Crystal record: Hf2Cr3B6 (Cmmm)

The starting structure is that of Er2Ni3B6 (Cmmm), with Ni replaced by Cr, and Er replaced by Hf.

Method
VASP relaxed the atoms and the lattice in PBE, with PBE PAW potentials (B, Cr_pv, Hf_pv), a 520 eV cutoff, Gaussian smearing of 0.1 eV and 5×5×8 k-points along the computed cell's own vectors. The spins are collinear and spin–orbit coupling is left out, so no moment has an orbital part. An atom's moment is the part within a sphere round it, so the atoms' moments needn't add up to the cell's.

Computing times, on virtual CPUs of a shared Intel Xeon server
Method | k-points | Work | Runs | Total CPU time
PBE (VASP) | 5×5×8 | 1 cell of 11 atoms, relaxed | 7 | 4.5 h
A total includes any relaxation, mostly from another method's geometry, and further runs for band edges, spin states, other properties or references, whose cells and meshes can differ.

The PBE formation energy is against the pure elements, each relaxed by the same method, and has no fitted corrections. In a test on known compounds, such values lay typically 0.05 eV per atom from measured enthalpies, and over 0.18 in one case of ten. It doesn't show whether the crystal is stable against other compounds.

Structure
The crystal is orthorhombic (Cmmm). Its 11-atom cell in extended XYZ format, in Å:
11
Lattice="3.6969 -4.4244 0 3.6969 4.4244 0 0 0 3.3811" pbc="T T T"
B 0.86 0 1.691
B 6.534 0 1.691
B 1.973 1.389 1.691
B 5.421 -1.389 1.691
B 1.973 -1.389 1.691
B 5.421 1.389 1.691
Cr 5.15 0 0
Cr 2.244 0 0
Cr 3.697 0 1.691
Hf 3.697 -2.617 0
Hf 3.697 2.617 0

Spin moments in μB, in the same order of atoms:
PBE: 0.00 0.00 0.00 0.00 0.00 0.00 0.00 0.00 0.00 0.00 0.00

Results
Net spin moment of the 11-atom cell: PBE gives 0.00 μB
Formation energy: PBE gives −0.445 eV/atom
Volume: PBE gives 10.06 Å³ per atom

In PBE the state given has no atom with a moment of 0.1 μB or more, and no gap or one of under 0.1 eV. Its spins started with sizes of 3 μB on Cr. The crystal was first relaxed from a start with parallel spins, and two other patterns of signs were then tried at that geometry. Both ended with much the same moments as the first. An order that wasn't tried may lie lower. The relaxation kept the symmetry of the atoms and their starting spins. Any distortions of under 0.02 Å were then averaged out.